Relaxed structures: ScN

Films of ScN with (001) faces were cut to different thicknesses. Each has the bulk's composition, and bare surfaces. The in-plane lattice was held at the bulk's, and all atoms relaxed.

The (001) surface of ScN (Fm-3m), 6.8 Å film, relaxed in PBE (Quantum ESPRESSO):
6
Lattice="3.1892 0 0 0 3.1892 0 0 0 17.5177" pbc="T T F"
N 0 0 6.551
Sc 1.595 1.595 6.568
Sc 0 0 8.759
N 1.595 1.595 8.759
Sc 1.595 1.595 10.949
N 0 0 10.967

The (001) surface of ScN (Fm-3m), 11.3 Å film, relaxed in PBE (Quantum ESPRESSO):
10
Lattice="3.1892 0 0 0 3.1892 0 0 0 22.0354" pbc="T T F"
N 0 0 6.559
Sc 1.595 1.595 6.572
Sc 0 0 8.76
N 1.595 1.595 8.754
N 0 0 11.018
Sc 1.595 1.595 11.018
Sc 0 0 13.275
N 1.595 1.595 13.282
N 0 0 15.477
Sc 1.595 1.595 15.464

The (001) surface of ScN (Fm-3m), 20.3 Å film, relaxed in PBE (Quantum ESPRESSO):
18
Lattice="3.1892 0 0 0 3.1892 0 0 0 31.0708" pbc="T T F"
N 0 0 6.567
Sc 1.595 1.595 6.58
Sc 0 0 8.77
N 1.595 1.595 8.76
N 0 0 11.027
Sc 1.595 1.595 11.028
Sc 0 0 13.282
N 1.595 1.595 13.28
N 0 0 15.535
Sc 1.595 1.595 15.535
Sc 0 0 17.789
N 1.595 1.595 17.791
N 0 0 20.044
Sc 1.595 1.595 20.042
Sc 0 0 22.301
N 1.595 1.595 22.31
N 0 0 24.504
Sc 1.595 1.595 24.491
